Relaxed structures: Ba3SiO5

In Ba3SiO5, one O atom in 20 (next to 1 Si) was replaced by S or Se. All runs used one cell of 36 atoms, in which the atoms and the lattice relaxed.

Ba3SiO5 (I4/mcm), relaxed in BEEF-vdW (VASP):
{"group": "I4/mcm", "cell": {"a": 7.39, "c": 11.371}, "sites": [["Ba", "4a", 0, 0, 0.25], ["Ba", "8h", 0.1839, 0.3161, 0], ["O", "4c", 0, 0, 0], ["O", "16l", 0.1266, 0.3734, 0.3375], ["Si", "4b", 0, 0.5, 0.25]]}

Ba3SiO5 (I4/mcm), relaxed in r2SCAN+SOC (our DFT code):
{"group": "I4/mcm", "cell": {"a": 7.299, "c": 11.274}, "sites": [["Ba", "4a", 0, 0, 0.25], ["Ba", "8h", 0.1825, 0.3175, 0], ["O", "4c", 0, 0, 0], ["O", "16l", 0.1272, 0.3728, 0.3373], ["Si", "4b", 0, 0.5, 0.25]]}

S substituting for O (next to 1 Si) in Ba3SiO5 (I4/mcm), 1 in 20, relaxed in HSE06 (our DFT code):
36
Lattice="0.052 7.4854 0.0858 7.4854 0.052 0.0858 -0.1328 -0.1328 -11.1858" pbc="T T T"
Ba 1.311 5.028 -10.951
O 0.527 2.396 -9.465
O 6.165 4.295 -9.379
O 2.94 6.657 -9.361
O 4.721 1.004 -9.245
Si 7.175 3.458 -8.437
Si 3.743 0.027 -8.347
Ba 7.196 0.14 -8.288
Ba 3.857 3.48 -8.288
S 1.045 4.762 -7.644
O 2.807 0.949 -7.357
O 4.718 6.575 -7.271
O 6.43 2.713 -7.205
O -0.052 -0.01 -5.489
Ba 1.377 2.293 -5.495
O 3.758 3.716 -5.403
Ba 6.062 5.145 -5.409
Ba 2.458 6.175 -5.437
Ba 5.132 1.415 -5.292
O 0.979 4.696 -3.755
O 2.705 0.839 -3.718
O 6.601 2.884 -3.597
O 4.607 6.474 -3.633
Si 0.065 3.781 -2.74
Ba 3.581 3.838 -2.674
Ba 0.121 7.297 -2.674
Si 3.707 7.424 -2.645
O 4.598 0.882 -1.794
O 1.028 2.884 -1.768
O 6.653 4.797 -1.682
O 2.78 6.497 -1.663
Ba 6.065 2.348 -0.127
Ba 2.333 1.388 0.032
O 3.696 3.736 0.055
Ba 5.157 6.102 0.118
O 7.505 7.465 0.141

S substituting for O (next to 1 Si) in Ba3SiO5 (I4/mcm), 1 in 20, relaxed in PBEsol (our DFT code):
36
Lattice="0.0453 7.3821 0.075 7.3821 0.0453 0.075 -0.115 -0.115 -11.1734" pbc="T T T"
Ba 1.288 4.956 -10.964
O 0.573 2.384 -9.466
O 6.098 4.287 -9.391
O 2.868 6.536 -9.375
O 4.662 0.994 -9.259
Si 7.104 3.436 -8.437
Si 3.684 0.015 -8.344
Ba 7.131 0.135 -8.304
Ba 3.803 3.463 -8.304
S 1.064 4.732 -7.608
O 2.746 0.946 -7.347
O 4.66 6.46 -7.272
O 6.339 2.671 -7.214
O -0.041 -0.01 -5.483
Ba 1.35 2.282 -5.501
O 3.703 3.673 -5.408
Ba 5.996 5.064 -5.426
Ba 2.432 6.101 -5.408
Ba 5.044 1.376 -5.341
O 0.966 4.634 -3.77
O 2.679 0.875 -3.718
O 6.475 2.807 -3.614
O 4.589 6.393 -3.643
Si 0.05 3.719 -2.744
Ba 3.572 3.749 -2.686
Ba 0.08 7.24 -2.686
Si 3.668 7.336 -2.653
O 4.563 0.894 -1.768
O 1.016 2.815 -1.763
O 6.528 4.73 -1.689
O 2.728 6.396 -1.68
Ba 5.997 2.329 -0.116
Ba 2.318 1.353 0.024
O 3.651 3.686 0.054
Ba 5.067 6.032 0.099
O 7.399 7.365 0.129

S substituting for O (next to 1 Si) in Ba3SiO5 (I4/mcm), 1 in 20, relaxed in r2SCAN (our DFT code):
36
Lattice="0.0473 7.4619 0.0744 7.4619 0.0473 0.0744 -0.1147 -0.1147 -11.2399" pbc="T T T"
Ba 1.307 5.014 -11.041
O 0.567 2.425 -9.513
O 6.18 4.322 -9.439
O 2.915 6.623 -9.42
O 4.703 0.996 -9.303
Si 7.181 3.473 -8.491
Si 3.727 0.02 -8.395
Ba 7.216 0.139 -8.357
Ba 3.847 3.508 -8.357
S 1.061 4.768 -7.659
O 2.789 0.944 -7.403
O 6.42 2.713 -7.274
O 4.698 6.543 -7.329
O -0.04 -0.005 -5.513
Ba 1.369 2.302 -5.529
Ba 6.056 5.124 -5.455
Ba 5.102 1.395 -5.38
O 3.75 3.715 -5.439
Ba 2.457 6.165 -5.44
O 0.962 4.669 -3.783
O 2.729 0.879 -3.73
O 4.633 6.483 -3.656
O 6.557 2.849 -3.622
Si 0.051 3.758 -2.761
Ba 3.615 3.784 -2.704
Ba 0.077 7.322 -2.704
Si 3.712 7.419 -2.67
O 4.6 0.893 -1.786
O 1.013 2.856 -1.785
O 6.611 4.768 -1.711
O 2.774 6.482 -1.706
Ba 6.058 2.351 -0.12
Ba 2.339 1.371 0.026
O 3.69 3.726 0.056
Ba 5.126 6.094 0.101
O 7.481 7.445 0.13

S substituting for O (next to 1 Si) in Ba3SiO5 (I4/mcm), 1 in 20, relaxed in BEEF-vdW (VASP):
36
Lattice="0.0528 7.5708 0.0844 7.5708 0.0528 0.0844 -0.1307 -0.1307 -11.3166" pbc="T T T"
Ba 1.329 5.088 -11.085
O 0.542 2.434 -9.571
O 6.245 4.354 -9.486
O 2.975 6.734 -9.472
O 4.775 1.016 -9.351
Si 7.268 3.509 -8.533
Si 3.787 0.028 -8.445
Ba 7.291 0.142 -8.389
Ba 3.901 3.532 -8.389
S 1.058 4.817 -7.736
O 2.839 0.959 -7.444
O 4.771 6.651 -7.36
O 6.513 2.754 -7.29
O -0.051 -0.012 -5.557
Ba 1.395 2.321 -5.565
O 3.8 3.761 -5.473
Ba 6.133 5.206 -5.481
Ba 2.481 6.24 -5.504
Ba 5.191 1.432 -5.369
O 2.741 0.852 -3.763
O 0.987 4.746 -3.799
O 4.664 6.553 -3.678
O 6.675 2.916 -3.645
Si 0.062 3.821 -2.774
Ba 3.629 3.88 -2.71
Ba 0.121 7.388 -2.71
Si 3.752 7.511 -2.68
O 4.649 0.89 -1.811
O 1.034 2.913 -1.791
O 6.725 4.846 -1.707
O 2.813 6.572 -1.692
Ba 6.132 2.373 -0.119
Ba 2.358 1.406 0.032
O 3.737 3.78 0.059
Ba 5.218 6.169 0.116
O 7.591 7.549 0.143

S substituting for O (next to 1 Si) in Ba3SiO5 (I4/mcm), 1 in 20, relaxed in r2SCAN+SOC (our DFT code):
36
Lattice="0.0475 7.462 0.0743 7.462 0.0475 0.0743 -0.1146 -0.1146 -11.2392" pbc="T T T"
Ba 1.307 5.014 -11.041
O 0.567 2.425 -9.513
O 6.179 4.322 -9.438
O 2.916 6.623 -9.419
O 4.703 0.996 -9.301
Si 7.181 3.474 -8.491
Si 3.727 0.02 -8.394
Ba 7.216 0.14 -8.356
Ba 3.847 3.509 -8.356
S 1.062 4.769 -7.661
O 2.789 0.944 -7.402
O 6.421 2.714 -7.273
O 4.699 6.544 -7.328
O -0.04 -0.005 -5.513
Ba 1.369 2.302 -5.529
Ba 6.057 5.124 -5.455
Ba 5.103 1.395 -5.38
O 3.75 3.715 -5.438
Ba 2.457 6.164 -5.44
O 0.962 4.669 -3.783
O 2.729 0.879 -3.73
O 4.634 6.484 -3.656
O 6.557 2.849 -3.622
Si 0.051 3.758 -2.76
Ba 3.615 3.784 -2.704
Ba 0.077 7.322 -2.704
Si 3.712 7.42 -2.67
O 4.6 0.893 -1.786
O 1.013 2.856 -1.785
O 6.611 4.768 -1.711
O 2.774 6.482 -1.706
Ba 6.058 2.351 -0.12
Ba 2.339 1.371 0.026
O 3.69 3.726 0.055
Ba 5.126 6.094 0.101
O 7.481 7.445 0.13

Se substituting for O (next to 1 Si) in Ba3SiO5 (I4/mcm), 1 in 20, relaxed in HSE06 (our DFT code):
36
Lattice="0.0546 7.5437 0.105 7.5437 0.0546 0.105 -0.1625 -0.1625 -11.1864" pbc="T T T"
Ba 1.297 5.042 -10.953
O 0.46 2.357 -9.49
O 6.156 4.259 -9.385
O 2.973 6.717 -9.359
O 4.744 0.999 -9.229
Si 7.163 3.419 -8.448
Si 3.759 0.014 -8.342
Ba 7.173 0.146 -8.272
Ba 3.891 3.428 -8.272
Se 1.064 4.809 -7.645
O 2.822 0.938 -7.35
O 6.437 2.692 -7.198
O 4.737 6.621 -7.245
Ba 1.386 2.278 -5.465
O -0.067 0.005 -5.449
Ba 6.077 5.185 -5.36
Ba 2.493 6.238 -5.388
O 3.804 3.732 -5.344
Ba 5.185 1.44 -5.221
O 2.716 0.823 -3.701
O 1.002 4.747 -3.725
O 6.678 2.934 -3.581
O 4.622 6.515 -3.596
Si 0.077 3.822 -2.73
Ba 3.571 3.881 -2.649
Ba 0.136 7.316 -2.649
Si 3.73 7.474 -2.609
O 4.626 0.882 -1.794
O 1.037 2.919 -1.759
O 6.718 4.837 -1.654
O 2.807 6.551 -1.62
Ba 6.097 2.353 -0.144
Ba 2.337 1.398 0.04
O 3.713 3.752 0.066
Ba 5.198 6.136 0.145
O 7.552 7.512 0.171

Se substituting for O (next to 1 Si) in Ba3SiO5 (I4/mcm), 1 in 20, relaxed in PBEsol (our DFT code):
36
Lattice="0.0468 7.4369 0.0919 7.4369 0.0468 0.0919 -0.1412 -0.1412 -11.1692" pbc="T T T"
Ba 1.276 4.971 -10.959
O 0.51 2.349 -9.487
O 6.091 4.252 -9.395
O 2.901 6.596 -9.375
O 4.686 0.991 -9.24
Si 7.098 3.403 -8.446
Si 3.699 0.004 -8.336
Ba 7.106 0.147 -8.293
Ba 3.842 3.411 -8.293
Se 1.093 4.788 -7.617
O 2.762 0.936 -7.336
O 6.353 2.658 -7.201
O 4.678 6.504 -7.244
Ba 1.36 2.271 -5.474
O -0.052 0 -5.439
Ba 6.012 5.102 -5.382
Ba 2.464 6.159 -5.352
Ba 5.091 1.396 -5.28
O 3.742 3.689 -5.348
O 0.977 4.672 -3.755
O 2.698 0.869 -3.698
O 6.537 2.842 -3.588
O 4.61 6.44 -3.606
Si 0.058 3.753 -2.735
Ba 3.563 3.782 -2.663
Ba 0.087 7.258 -2.663
Si 3.689 7.384 -2.616
O 4.583 0.888 -1.752
O 1.027 2.85 -1.755
O 6.592 4.769 -1.664
O 2.745 6.44 -1.652
Ba 6.029 2.334 -0.135
Ba 2.321 1.363 0.03
O 3.668 3.701 0.068
Ba 5.105 6.063 0.122
O 7.443 7.41 0.16

Se substituting for O (next to 1 Si) in Ba3SiO5 (I4/mcm), 1 in 20, relaxed in r2SCAN (our DFT code):
36
Lattice="0.0502 7.517 0.0908 7.517 0.0502 0.0908 -0.1403 -0.1403 -11.2361" pbc="T T T"
Ba 1.297 5.03 -11.039
O 0.505 2.39 -9.535
O 6.173 4.289 -9.445
O 2.953 6.686 -9.419
O 4.73 0.996 -9.282
Si 7.175 3.441 -8.502
Si 3.745 0.012 -8.386
Ba 7.194 0.153 -8.343
Ba 3.886 3.461 -8.343
Se 1.09 4.824 -7.668
O 2.808 0.937 -7.392
O 6.435 2.702 -7.262
O 4.721 6.591 -7.302
O -0.05 0.006 -5.473
Ba 1.379 2.291 -5.501
O 3.79 3.733 -5.382
Ba 6.075 5.163 -5.41
Ba 2.489 6.223 -5.385
Ba 5.149 1.415 -5.323
O 0.971 4.705 -3.77
O 2.749 0.874 -3.711
O 6.617 2.884 -3.593
O 4.658 6.533 -3.62
Si 0.058 3.792 -2.751
Ba 3.608 3.815 -2.681
Ba 0.081 7.341 -2.681
Si 3.735 7.469 -2.635
O 4.619 0.886 -1.768
O 1.025 2.892 -1.778
O 6.675 4.808 -1.687
O 2.792 6.526 -1.681
Ba 6.09 2.357 -0.14
Ba 2.342 1.38 0.033
O 3.707 3.743 0.067
Ba 5.164 6.126 0.124
O 7.527 7.491 0.158

Se substituting for O (next to 1 Si) in Ba3SiO5 (I4/mcm), 1 in 20, relaxed in BEEF-vdW (VASP):
36
Lattice="0.0557 7.63 0.1042 7.63 0.0557 0.1042 -0.1614 -0.1614 -11.3195" pbc="T T T"
Ba 1.314 5.101 -11.087
O 0.473 2.393 -9.598
O 6.236 4.316 -9.493
O 3.011 6.798 -9.473
O 4.8 1.013 -9.334
Si 7.256 3.468 -8.547
Si 3.802 0.015 -8.442
Ba 7.267 0.15 -8.373
Ba 3.937 3.48 -8.373
Se 1.083 4.87 -7.739
O 2.853 0.947 -7.44
O 6.52 2.733 -7.283
O 4.79 6.695 -7.336
O -0.067 0.002 -5.517
Ba 1.404 2.307 -5.537
Ba 2.518 6.305 -5.452
O 3.845 3.776 -5.413
Ba 6.15 5.247 -5.433
Ba 5.244 1.456 -5.299
O 1.011 4.798 -3.768
O 2.752 0.836 -3.745
O 6.754 2.966 -3.631
O 4.679 6.595 -3.641
Si 0.073 3.861 -2.764
Ba 3.621 3.924 -2.684
Ba 0.137 7.408 -2.684
Si 3.775 7.562 -2.643
O 4.677 0.89 -1.812
O 1.041 2.945 -1.783
O 6.788 4.884 -1.679
O 2.84 6.627 -1.649
Ba 6.165 2.378 -0.136
Ba 2.361 1.416 0.04
O 3.753 3.797 0.07
Ba 5.259 6.204 0.144
O 7.64 7.596 0.174

Se substituting for O (next to 1 Si) in Ba3SiO5 (I4/mcm), 1 in 20, relaxed in r2SCAN+SOC (our DFT code):
36
Lattice="0.0503 7.5172 0.0909 7.5172 0.0503 0.0909 -0.1404 -0.1404 -11.2351" pbc="T T T"
Ba 1.297 5.03 -11.038
O 0.505 2.389 -9.535
O 6.173 4.288 -9.444
O 2.954 6.687 -9.418
O 4.73 0.997 -9.281
Si 7.175 3.441 -8.501
Si 3.746 0.012 -8.386
Ba 7.194 0.153 -8.342
Ba 3.886 3.461 -8.342
Se 1.09 4.824 -7.668
O 2.808 0.938 -7.392
O 6.436 2.702 -7.261
O 4.721 6.592 -7.301
O -0.05 0.007 -5.473
Ba 1.379 2.291 -5.501
O 3.79 3.734 -5.382
Ba 6.075 5.163 -5.41
Ba 2.489 6.223 -5.385
Ba 5.149 1.416 -5.322
O 0.971 4.705 -3.77
O 2.75 0.875 -3.711
O 6.617 2.884 -3.592
O 4.658 6.533 -3.62
Si 0.058 3.792 -2.751
Ba 3.608 3.815 -2.681
Ba 0.081 7.341 -2.681
Si 3.735 7.469 -2.635
O 4.619 0.885 -1.767
O 1.025 2.892 -1.777
O 6.676 4.809 -1.686
O 2.792 6.526 -1.682
Ba 6.09 2.357 -0.14
Ba 2.342 1.38 0.033
O 3.707 3.743 0.066
Ba 5.164 6.126 0.124
O 7.527 7.491 0.157
